Relaxed structures: Ti4Si3Ge

The amount of Nb in Ti4Si3Ge was varied, by putting it in place of one Ti atom (site 1 of 2) in cells of 32, 16 and 8 atoms. In each cell the atoms and the lattice relaxed.

Ti4Si3Ge (Pmmm), relaxed in PBEsol (GPAW):
{"group": "Pmmm", "cell": {"a": 3.616, "b": 4.257, "c": 7.556}, "sites": [["Ge", "1g", 0, 0.5, 0.5], ["Si", "1b", 0.5, 0, 0], ["Si", "1d", 0.5, 0, 0.5], ["Si", "1e", 0, 0.5, 0], ["Ti", "2q", 0, 0, 0.2475], ["Ti", "2t", 0.5, 0.5, 0.2439]]}

Nb substituting for Ti (site 1 of 2) in Ti4Si3Ge (Pmmm), 6.25% Nb, relaxed in PBEsol (GPAW):
{"group": "Fmm2", "cell": {"a": 8.563, "b": 14.455, "c": 15.106}, "sites": [["Ge", "8b", 0.25, 0.25, 0.0997], ["Ge", "8d", 0.2458, 0, 0.5991], ["Nb", "4a", 0, 0, 0.2257], ["Si", "8b", 0.25, 0.25, 0.3497], ["Si", "8c", 0, 0.1248, 0.5992], ["Si", "8c", 0, 0.1248, 0.8501], ["Si", "8c", 0, 0.126, 0.099], ["Si", "8c", 0, 0.1267, 0.3503], ["Si", "8d", 0.245, 0, 0.8501], ["Ti", "4a", 0, 0, 0.4712], ["Ti", "4a", 0, 0, 0.7258], ["Ti", "4a", 0, 0, 0.9754], ["Ti", "8c", 0, 0.2495, 0.2255], ["Ti", "8c", 0, 0.2499, 0.9738], ["Ti", "16e", 0.2488, 0.125, 0.7277], ["Ti", "16e", 0.25, 0.1252, 0.4716]]}

Nb substituting for Ti (site 1 of 2) in Ti4Si3Ge (Pmmm), 12.5% Nb, relaxed in PBEsol (GPAW):
16
Lattice="-4.3165 -3.5964 -0.0031 4.3165 -3.5964 0.0031 -0.0055 3.5964 7.5611" pbc="T T T"
Ti 4.097 -3.596 0.043
Si -0.22 -5.373 1.873
Ge -2.338 -3.596 1.882
Ge 1.897 -3.596 1.885
Si -0.22 -1.82 1.873
Ti -0.222 -3.596 3.784
Ti -2.38 -1.798 3.828
Ti 1.936 -1.798 3.831
Nb -0.222 0 3.797
Si -0.223 -1.834 5.687
Si -2.454 0 5.676
Si 2.007 0 5.679
Si -0.223 1.834 5.687
Ti 1.934 -1.798 7.515
Ti -0.224 0 7.496
Ti 1.934 1.798 7.515

Nb substituting for Ti (site 1 of 2) in Ti4Si3Ge (Pmmm), 25% Nb, relaxed in PBEsol (GPAW):
8
Lattice="0 -3.5775 0 -4.4077 0 -0.0032 0.0055 0 -7.5357" pbc="T T T"
Si -0.22 -1.789 -5.687
Ge -2.423 0 -5.663
Nb -0.221 0 -3.765
Ti -2.425 -1.789 -3.717
Si -2.426 0 -1.877
Si -0.222 -1.789 -1.849
Ti -2.427 -1.789 -0.052
Ti -0.224 0 -0.006
